HfNbZn6 (P4/mmm)

The starting structure is a calculated one from the Alexandria database (agm005766388).

Method
r2SCAN: meta-GGA DFT (our DFT code), gave the structure
HSE06: hybrid DFT (our DFT code), relaxed for itself
PBEsol: plane-wave DFT (our DFT code), relaxed for itself

Computing times, on virtual CPUs of a shared AMD EPYC server
Method | k-points | One run
r2SCAN (our DFT code) | 10×10×5 | 50 s on 1 CPU
PBEsol (our DFT code) | 10×10×5 | 33 s on 1 CPU
TPSS (VASP) | 10×10×5 | not given
HSE06 (our DFT code) | 8×8×4 | 46 s on 6 CPUs
PBEsol+DMFT (w2dynamics) | 10×10×6 | not given
One run is the wall time to compute the 8-atom cell from scratch, at fixed geometry with those k-points, plus any analysis of its bands, orbitals and charges, which differs between methods. DMFT's k-points and times are for primitive cells, which can have fewer atoms, and one run covers its bands and all the iterations of its loop.

The resistivity is only the part that phonons cause in a perfect, ordered crystal, by the Boltzmann equation with harmonic phonons and no thermal expansion. In tests, half of 74 compounds measured 1.1 to 2 times r2SCAN's value, or 1.2 to 2.1 times PBEsol's, in part from their defects. A quarter measured more, carbides often several times as much, and a few about a third less than was computed. Spin-orbit coupling is left out, and can matter with Hf: in tests with Ta, W, Re, Ir and Pt, leaving it out put the resistivity 4 to 36% low. The mean over directions is the inverse of the mean conductivity, and is near a polycrystal's value. HSE06 tends to make a metal's bands too wide and its moments too large, so a GGA is often nearer to measurement.

Properties
Property | Method and value
Formation energy (eV/atom) | r2SCAN gives −0.203, HSE06 gives −0.174, PBEsol gives −0.185
Volume per atom (Å³) | r2SCAN gives 15.40, HSE06 gives 15.81, PBEsol gives 15.12
Resistivity from phonons at 300 K (mean over directions), in μΩ cm | r2SCAN gives 27.3, PBEsol gives 26.4
Bulk modulus (GPa) | PBEsol gives 126

It has no band gap in r2SCAN, and the states at the Fermi level are mainly Hf d and Nb d. It has none in HSE06 either. Dynamical mean-field theory (PBEsol+DMFT in w2dynamics; U = 3 eV and J = 0.48 eV on Nb d) describes the paramagnet at 600 K. Such results depend on U and J. The paramagnet is a Fermi liquid. It has a mass enhancement of 1.1 and no large unscreened d moment.

Stability
At 0 K, r2SCAN finds no imaginary vibration in a supercell of 144 atoms.

Structure
The crystal is tetragonal (P4/mmm). Its primitive cell in POSCAR format:
HfNbZn6
1.0
3.9482 0 0
0 3.9482 0
0 0 7.9038
Zn Nb Hf
6 1 1
Direct
0.5 0.5 0
0.5 0.5 0.5
0 0.5 0.2565
0 0.5 0.7435
0.5 0 0.2565
0.5 0 0.7435
0 0 0.5
0 0 0